Relaxed structures: PdAuZn

In PdAuZn, every Au atom was replaced by Cu or Ag. Each began in the structure of PdAuZn, and the atoms and the lattice relaxed within its symmetry.

PdAuZn (I4mm), relaxed in AM05 (VASP):
{"group": "I4mm", "cell": {"a": 2.904, "c": 10.545}, "sites": [["Au", "2a", 0, 0, 0.6865], ["Pd", "2a", 0, 0, 0.0005], ["Zn", "2a", 0, 0, 0.3522]]}

PdAuZn (I4mm), relaxed in r2SCAN-L (VASP):
{"group": "I4mm", "cell": {"a": 3.027, "c": 10.244}, "sites": [["Au", "2a", 0, 0, 0.6881], ["Pd", "2a", 0, 0, 0.9979], ["Zn", "2a", 0, 0, 0.3532]]}

PdAuZn (I4mm), relaxed in r2SCAN+rVV10 (our DFT code):
{"group": "I4mm", "cell": {"a": 2.976, "c": 10.144}, "sites": [["Au", "2a", 0, 0, 0.6884], ["Pd", "2a", 0, 0, 0.9983], ["Zn", "2a", 0, 0, 0.3524]]}

PdAuZn (I4mm), relaxed in LDA (SIESTA):
{"group": "I4mm", "cell": {"a": 2.889, "c": 10.32}, "sites": [["Au", "2a", 0, 0, 0.6873], ["Pd", "2a", 0, 0, 0.9993], ["Zn", "2a", 0, 0, 0.3526]]}

PdCuZn (I4mm), relaxed in PBEsol (our DFT code):
{"group": "I4mm", "cell": {"a": 2.899, "c": 9.26}, "sites": [["Cu", "2a", 0, 0, 0.687], ["Pd", "2a", 0, 0, 0.0117], ["Zn", "2a", 0, 0, 0.3405]]}

PdCuZn (I4mm), relaxed in AM05 (VASP):
{"group": "I4mm", "cell": {"a": 2.901, "c": 9.251}, "sites": [["Cu", "2a", 0, 0, 0.6866], ["Pd", "2a", 0, 0, 0.0119], ["Zn", "2a", 0, 0, 0.3407]]}

PdCuZn (I4mm), relaxed in r2SCAN-L (VASP):
{"group": "I4mm", "cell": {"a": 2.943, "c": 9.376}, "sites": [["Cu", "2a", 0, 0, 0.6869], ["Pd", "2a", 0, 0, 0.0115], ["Zn", "2a", 0, 0, 0.3408]]}

PdCuZn (I4mm), relaxed in r2SCAN+rVV10 (our DFT code):
{"group": "I4mm", "cell": {"a": 2.901, "c": 9.26}, "sites": [["Cu", "2a", 0, 0, 0.6872], ["Pd", "2a", 0, 0, 0.0116], ["Zn", "2a", 0, 0, 0.3403]]}

PdCuZn (I4mm), relaxed in HSE06 (our DFT code) (doubtful: it relaxed to a cell whose proportions differ from the given one's by over 8%):
{"group": "I4mm", "cell": {"a": 3.077, "c": 8.606}, "sites": [["Cu", "2a", 0, 0, 0.6852], ["Pd", "2a", 0, 0, 0.011], ["Zn", "2a", 0, 0, 0.3431]]}

PdAgZn (I4mm), relaxed in PBEsol (our DFT code):
{"group": "I4mm", "cell": {"a": 2.904, "c": 10.519}, "sites": [["Ag", "2a", 0, 0, 0.6852], ["Pd", "2a", 0, 0, 0.0002], ["Zn", "2a", 0, 0, 0.3539]]}

PdAgZn (I4mm), relaxed in AM05 (VASP):
{"group": "I4mm", "cell": {"a": 2.898, "c": 10.546}, "sites": [["Ag", "2a", 0, 0, 0.6849], ["Pd", "2a", 0, 0, 0.0005], ["Zn", "2a", 0, 0, 0.3538]]}

PdAgZn (I4mm), relaxed in r2SCAN-L (VASP):
{"group": "I4mm", "cell": {"a": 2.947, "c": 10.757}, "sites": [["Ag", "2a", 0, 0, 0.6843], ["Pd", "2a", 0, 0, 0.9992], ["Zn", "2a", 0, 0, 0.3557]]}

PdAgZn (I4mm), relaxed in r2SCAN+rVV10 (our DFT code):
{"group": "I4mm", "cell": {"a": 2.945, "c": 10.308}, "sites": [["Ag", "2a", 0, 0, 0.686], ["Pd", "2a", 0, 0, 0.9987], ["Zn", "2a", 0, 0, 0.3545]]}

PdAgZn (I4mm), relaxed in HSE12s (our DFT code) (doubtful: it relaxed to a cell whose proportions differ from the given one's by over 8%):
{"group": "I4mm", "cell": {"a": 3.046, "c": 10.079}, "sites": [["Ag", "2a", 0, 0, 0.6844], ["Pd", "2a", 0, 0, 0.9969], ["Zn", "2a", 0, 0, 0.3579]]}

PdAgZn (I4mm), relaxed in HSE06 (our DFT code) (doubtful: it relaxed to a cell whose proportions differ from the given one's by over 8%):
{"group": "I4mm", "cell": {"a": 3.031, "c": 10.125}, "sites": [["Ag", "2a", 0, 0, 0.6849], ["Pd", "2a", 0, 0, 0.9974], ["Zn", "2a", 0, 0, 0.3568]]}

PdAgZn (I4mm), relaxed in LDA (SIESTA):
{"group": "I4mm", "cell": {"a": 2.866, "c": 10.363}, "sites": [["Ag", "2a", 0, 0, 0.6854], ["Pd", "2a", 0, 0, 0.0005], ["Zn", "2a", 0, 0, 0.3534]]}

PdCuZn (I4mm), held on the lattice of PdAuZn, relaxed in r2SCAN (our DFT code):
{"group": "I4mm", "cell": {"a": 2.945, "c": 10.515}, "sites": [["Cu", "2a", 0, 0, 0.6812], ["Pd", "2a", 0, 0, 0.0106], ["Zn", "2a", 0, 0, 0.3474]]}

PdCuZn (I4mm), held on the lattice of PdAuZn, relaxed in PBEsol (our DFT code):
{"group": "I4mm", "cell": {"a": 2.91, "c": 10.528}, "sites": [["Cu", "2a", 0, 0, 0.6808], ["Pd", "2a", 0, 0, 0.0113], ["Zn", "2a", 0, 0, 0.3471]]}

PdCuZn (I4mm), held on the lattice of PdAuZn, relaxed in AM05 (VASP):
{"group": "I4mm", "cell": {"a": 2.904, "c": 10.546}, "sites": [["Cu", "2a", 0, 0, 0.6804], ["Pd", "2a", 0, 0, 0.0114], ["Zn", "2a", 0, 0, 0.3473]]}

PdCuZn (I4mm), held on the lattice of PdAuZn, relaxed in r2SCAN-L (VASP):
{"group": "I4mm", "cell": {"a": 3.026, "c": 10.25}, "sites": [["Cu", "2a", 0, 0, 0.682], ["Pd", "2a", 0, 0, 0.01], ["Zn", "2a", 0, 0, 0.3472]]}

PdCuZn (I4mm), held on the lattice of PdAuZn, relaxed in r2SCAN+rVV10 (our DFT code):
{"group": "I4mm", "cell": {"a": 2.975, "c": 10.149}, "sites": [["Cu", "2a", 0, 0, 0.683], ["Pd", "2a", 0, 0, 0.0105], ["Zn", "2a", 0, 0, 0.3457]]}

PdCuZn (I4mm), held on the lattice of PdAuZn, relaxed in HSE06 (our DFT code):
{"group": "I4mm", "cell": {"a": 3.031, "c": 10.053}, "sites": [["Cu", "2a", 0, 0, 0.6809], ["Pd", "2a", 0, 0, 0.0086], ["Zn", "2a", 0, 0, 0.3498]]}
